Relaxed structures: In3Al2P5

In In3Al2P5, every P atom was replaced by As or Sb. Each began in the structure of In3Al2P5, and the atoms and the lattice relaxed within its symmetry.

In3Al2As5 (C2/m), relaxed in PBEsol (VASP):
{"group": "C2/m", "cell": {"a": 12.95, "b": 3.862, "c": 9.645, "beta": 120.31}, "sites": [["Al", "4i", 0.1932, 0, 0.794], ["As", "2c", 0, 0, 0.5], ["As", "4i", 0.1188, 0.5, 0.9069], ["As", "4i", 0.2112, 0, 0.2911], ["In", "2a", 0, 0, 0], ["In", "4i", 0.099, 0.5, 0.3886]]}

In3Al2As5 (C2/m), held on the lattice of In3Al2P5, relaxed in r2SCAN (VASP):
{"group": "C2/m", "cell": {"a": 12.538, "b": 3.744, "c": 9.279, "beta": 119.94}, "sites": [["Al", "4i", 0.193, 0, 0.7944], ["As", "2c", 0, 0, 0.5], ["As", "4i", 0.1174, 0.5, 0.9074], ["As", "4i", 0.2108, 0, 0.2915], ["In", "2a", 0, 0, 0], ["In", "4i", 0.0994, 0.5, 0.3886]]}

In3Al2As5 (C2/m), held on the lattice of In3Al2P5, relaxed in PBEsol (VASP):
{"group": "C2/m", "cell": {"a": 12.463, "b": 3.726, "c": 9.247, "beta": 120.08}, "sites": [["Al", "4i", 0.1916, 0, 0.7923], ["As", "2c", 0, 0, 0.5], ["As", "4i", 0.1188, 0.5, 0.9098], ["As", "4i", 0.2122, 0, 0.2927], ["In", "2a", 0, 0, 0], ["In", "4i", 0.099, 0.5, 0.3863]]}
